Relaxed structures: VSn2S6

In VSn2S6 at 3 GPa, every V atom was replaced by Ti, Zr, Nb or Ta. Each began in the structure of VSn2S6, and the atoms and the lattice relaxed at 3 GPa within its symmetry.

TiSn2S6 (P-3m1), at 3 GPa, relaxed in rev-vdW-DF2 (VASP):
{"group": "P-3m1", "cell": {"a": 3.559, "c": 16.553}, "sites": [["S", "2d", "1/3", "2/3", 0.2624], ["S", "2d", "1/3", "2/3", 0.5809], ["S", "2d", "1/3", "2/3", 0.9205], ["Sn", "2c", 0, 0, 0.171], ["Ti", "1b", 0, 0, 0.5]]}

ZrSn2S6 (P-3m1), at 3 GPa, relaxed in rev-vdW-DF2 (VASP):
{"group": "P-3m1", "cell": {"a": 3.633, "c": 16.639}, "sites": [["S", "2d", "1/3", "2/3", 0.2559], ["S", "2d", "1/3", "2/3", 0.5876], ["S", "2d", "1/3", "2/3", 0.9228], ["Sn", "2c", 0, 0, 0.1666], ["Zr", "1b", 0, 0, 0.5]]}

NbSn2S6 (P-3m1), at 3 GPa, relaxed in rev-vdW-DF2 (VASP):
{"group": "P-3m1", "cell": {"a": 3.54, "c": 16.721}, "sites": [["Nb", "1b", 0, 0, 0.5], ["S", "2d", "1/3", "2/3", 0.2613], ["S", "2d", "1/3", "2/3", 0.587], ["S", "2d", "1/3", "2/3", 0.9207], ["Sn", "2c", 0, 0, 0.1703]]}

TaSn2S6 (P-3m1), at 3 GPa, relaxed in rev-vdW-DF2 (VASP):
{"group": "P-3m1", "cell": {"a": 3.537, "c": 16.781}, "sites": [["S", "2d", "1/3", "2/3", 0.2606], ["S", "2d", "1/3", "2/3", 0.5863], ["S", "2d", "1/3", "2/3", 0.9208], ["Sn", "2c", 0, 0, 0.1699], ["Ta", "1b", 0, 0, 0.5]]}
